Relaxed structures: Rb3SbF6

Biaxial strain was applied to Rb3SbF6 in the (0001) plane. Positive strain is tensile. Indices refer to the conventional cell of the ordered crystal (R3). The atoms and the rest of the lattice relaxed, so that the only stress is the imposed one.

Rb3SbF6 (R3), relaxed in HSE06 (VASP):
{"group": "R3", "cell": {"a": 6.87, "c": 15.749}, "sites": [["F", "9b", 0.0124, 0.3946, 0.0372], ["F", "9b", 0.0411, 0.7966, 0.8368], ["Rb", "3a", 0, 0, 0.252], ["Rb", "3a", 0, 0, 0.4898], ["Rb", "3a", 0, 0, 0.9957], ["Sb", "3a", 0, 0, 0.7513]]}

Rb3SbF6 (R3), relaxed in PBEsol (VASP):
{"group": "R3", "cell": {"a": 6.778, "c": 15.592}, "sites": [["F", "9b", 0.012, 0.3964, 0.0357], ["F", "9b", 0.0413, 0.7915, 0.8388], ["Rb", "3a", 0, 0, 0.2509], ["Rb", "3a", 0, 0, 0.4901], ["Rb", "3a", 0, 0, 0.9948], ["Sb", "3a", 0, 0, 0.7514]]}

Rb3SbF6 (R3), -2% biaxial strain in the (0001) plane, relaxed in HSE06 (VASP):
{"group": "R3", "cell": {"a": 6.73, "c": 16.13}, "sites": [["F", "9b", 0.0157, 0.3967, 0.0377], ["F", "9b", 0.0445, 0.7946, 0.8366], ["Rb", "3a", 0, 0, 0.2528], ["Rb", "3a", 0, 0, 0.4895], ["Rb", "3a", 0, 0, 0.993], ["Sb", "3a", 0, 0, 0.7523]]}

Rb3SbF6 (R3), -2% biaxial strain in the (0001) plane, relaxed in PBEsol (VASP):
{"group": "R3", "cell": {"a": 6.642, "c": 16.038}, "sites": [["F", "9b", 0.0148, 0.3984, 0.0362], ["F", "9b", 0.0447, 0.7895, 0.8387], ["Rb", "3a", 0, 0, 0.2522], ["Rb", "3a", 0, 0, 0.4893], ["Rb", "3a", 0, 0, 0.9917], ["Sb", "3a", 0, 0, 0.7528]]}

Rb3SbF6 (R3), -2% biaxial strain in the (0001) plane, relaxed in r2SCAN (VASP):
{"group": "R3", "cell": {"a": 6.683, "c": 15.524}, "sites": [["F", "9b", 0.023, 0.4008, 0.0391], ["F", "9b", 0.0463, 0.7974, 0.835], ["Rb", "3a", 0, 0, 0.2491], ["Rb", "3a", 0, 0, 0.4966], ["Rb", "3a", 0, 0, 0.9954], ["Sb", "3a", 0, 0, 0.7472]]}

Rb3SbF6 (R3), -1% biaxial strain in the (0001) plane, relaxed in HSE06 (VASP):
{"group": "R3", "cell": {"a": 6.799, "c": 15.928}, "sites": [["F", "9b", 0.0141, 0.3957, 0.0374], ["F", "9b", 0.0427, 0.7955, 0.8367], ["Rb", "3a", 0, 0, 0.2523], ["Rb", "3a", 0, 0, 0.4898], ["Rb", "3a", 0, 0, 0.9944], ["Sb", "3a", 0, 0, 0.7517]]}

Rb3SbF6 (R3), -1% biaxial strain in the (0001) plane, relaxed in PBEsol (VASP):
{"group": "R3", "cell": {"a": 6.71, "c": 15.797}, "sites": [["F", "9b", 0.0136, 0.3974, 0.036], ["F", "9b", 0.0428, 0.7904, 0.8387], ["Rb", "3a", 0, 0, 0.2514], ["Rb", "3a", 0, 0, 0.4898], ["Rb", "3a", 0, 0, 0.9933], ["Sb", "3a", 0, 0, 0.752]]}

Rb3SbF6 (R3), -1% biaxial strain in the (0001) plane, relaxed in r2SCAN (VASP):
{"group": "R3", "cell": {"a": 6.751, "c": 15.367}, "sites": [["F", "9b", 0.0205, 0.3993, 0.0385], ["F", "9b", 0.0444, 0.7978, 0.8354], ["Rb", "3a", 0, 0, 0.2487], ["Rb", "3a", 0, 0, 0.496], ["Rb", "3a", 0, 0, 0.9968], ["Sb", "3a", 0, 0, 0.7472]]}

Rb3SbF6 (R3), +1% biaxial strain in the (0001) plane, relaxed in HSE06 (VASP):
{"group": "R3", "cell": {"a": 6.936, "c": 15.606}, "sites": [["F", "9b", 0.0109, 0.3938, 0.037], ["F", "9b", 0.04, 0.7978, 0.8368], ["Rb", "3a", 0, 0, 0.2519], ["Rb", "3a", 0, 0, 0.4897], ["Rb", "3a", 0, 0, 0.9966], ["Sb", "3a", 0, 0, 0.751]]}

Rb3SbF6 (R3), +1% biaxial strain in the (0001) plane, relaxed in PBEsol (VASP):
{"group": "R3", "cell": {"a": 6.846, "c": 15.414}, "sites": [["F", "9b", 0.0103, 0.3953, 0.0354], ["F", "9b", 0.0401, 0.7927, 0.8389], ["Rb", "3a", 0, 0, 0.2506], ["Rb", "3a", 0, 0, 0.4902], ["Rb", "3a", 0, 0, 0.996], ["Sb", "3a", 0, 0, 0.7509]]}

Rb3SbF6 (R3), +1% biaxial strain in the (0001) plane, relaxed in r2SCAN (VASP):
{"group": "R3", "cell": {"a": 6.888, "c": 15.099}, "sites": [["F", "9b", 0.0158, 0.3963, 0.0376], ["F", "9b", 0.0414, 0.7991, 0.8361], ["Rb", "3a", 0, 0, 0.2486], ["Rb", "3a", 0, 0, 0.4946], ["Rb", "3a", 0, 0, 0.9989], ["Sb", "3a", 0, 0, 0.7473]]}

Rb3SbF6 (R3), +2% biaxial strain in the (0001) plane, relaxed in HSE06 (VASP):
{"group": "R3", "cell": {"a": 7.005, "c": 15.477}, "sites": [["F", "9b", 0.0093, 0.3929, 0.0367], ["F", "9b", 0.039, 0.7991, 0.8369], ["Rb", "3a", 0, 0, 0.252], ["Rb", "3a", 0, 0, 0.4896], ["Rb", "3a", 0, 0, 0.9974], ["Sb", "3a", 0, 0, 0.7507]]}

Rb3SbF6 (R3), +2% biaxial strain in the (0001) plane, relaxed in PBEsol (VASP):
{"group": "R3", "cell": {"a": 6.914, "c": 15.264}, "sites": [["F", "9b", 0.0087, 0.3944, 0.0352], ["F", "9b", 0.0393, 0.7941, 0.8389], ["Rb", "3a", 0, 0, 0.2505], ["Rb", "3a", 0, 0, 0.4902], ["Rb", "3a", 0, 0, 0.9969], ["Sb", "3a", 0, 0, 0.7505]]}

Rb3SbF6 (R3), +2% biaxial strain in the (0001) plane, relaxed in r2SCAN (VASP):
{"group": "R3", "cell": {"a": 6.956, "c": 14.99}, "sites": [["F", "9b", 0.0136, 0.3951, 0.0372], ["F", "9b", 0.0404, 0.8002, 0.8364], ["Rb", "3a", 0, 0, 0.2488], ["Rb", "3a", 0, 0, 0.4939], ["Rb", "3a", 0, 0, 0.9997], ["Sb", "3a", 0, 0, 0.7473]]}

Rb3SbF6 (R3), +2% biaxial strain in the (0001) plane, other dimensions held, relaxed in HSE06 (VASP):
{"group": "R3", "cell": {"a": 7.005, "c": 15.721}, "sites": [["F", "9b", 0.0087, 0.3926, 0.0371], ["F", "9b", 0.0391, 0.7989, 0.8368], ["Rb", "3a", 0, 0, 0.2531], ["Rb", "3a", 0, 0, 0.4878], ["Rb", "3a", 0, 0, 0.9962], ["Sb", "3a", 0, 0, 0.7519]]}

Rb3SbF6 (R3), +2% biaxial strain in the (0001) plane, other dimensions held, relaxed in PBEsol (VASP):
{"group": "R3", "cell": {"a": 6.914, "c": 15.588}, "sites": [["F", "9b", 0.0076, 0.3942, 0.0356], ["F", "9b", 0.0395, 0.7937, 0.839], ["Rb", "3a", 0, 0, 0.252], ["Rb", "3a", 0, 0, 0.4877], ["Rb", "3a", 0, 0, 0.9951], ["Sb", "3a", 0, 0, 0.7522]]}

Rb3SbF6 (R3), +2% biaxial strain in the (0001) plane, other dimensions held, relaxed in r2SCAN (VASP):
{"group": "R3", "cell": {"a": 6.956, "c": 15.225}, "sites": [["F", "9b", 0.0135, 0.3951, 0.0376], ["F", "9b", 0.0408, 0.8003, 0.8361], ["Rb", "3a", 0, 0, 0.25], ["Rb", "3a", 0, 0, 0.4927], ["Rb", "3a", 0, 0, 0.9984], ["Sb", "3a", 0, 0, 0.7483]]}
